Relaxed structures: In6AsSb5

In In6AsSb5, every As atom was replaced by N or P. Each began in the structure of In6AsSb5, and the atoms and the lattice relaxed within its symmetry.

In6AsSb5 (Pmm2), relaxed in PBEsol (VASP):
{"group": "Pmm2", "cell": {"a": 4.563, "b": 13.714, "c": 6.429}, "sites": [["As", "1b", 0, 0.5, 0.2501], ["In", "1a", 0, 0, 0.0063], ["In", "1d", 0.5, 0.5, 0.4748], ["In", "2g", 0, 0.344, 0.0056], ["In", "2h", 0.5, 0.1689, 0.505], ["Sb", "1c", 0.5, 0, 0.7517], ["Sb", "2g", 0, 0.1715, 0.2494], ["Sb", "2h", 0.5, 0.3391, 0.7486]]}

In6NSb5 (Pmm2), relaxed in PBEsol (VASP):
{"group": "Pmm2", "cell": {"a": 4.405, "b": 13.502, "c": 6.168}, "sites": [["In", "1a", 0, 0, 0.0295], ["In", "1d", 0.5, 0.5, 0.4], ["In", "2g", 0, 0.3715, 0.0244], ["In", "2h", 0.5, 0.1754, 0.5243], ["N", "1b", 0, 0.5, 0.2385], ["Sb", "1c", 0.5, 0, 0.757], ["Sb", "2g", 0, 0.1842, 0.2477], ["Sb", "2h", 0.5, 0.3556, 0.741]]}

In6PSb5 (Pmm2), relaxed in PBEsol (VASP):
{"group": "Pmm2", "cell": {"a": 4.532, "b": 13.647, "c": 6.39}, "sites": [["In", "1a", 0, 0, 0.0096], ["In", "1d", 0.5, 0.5, 0.4627], ["In", "2g", 0, 0.3494, 0.0085], ["In", "2h", 0.5, 0.17, 0.5075], ["P", "1b", 0, 0.5, 0.25], ["Sb", "1c", 0.5, 0, 0.7524], ["Sb", "2g", 0, 0.174, 0.2488], ["Sb", "2h", 0.5, 0.3421, 0.7479]]}
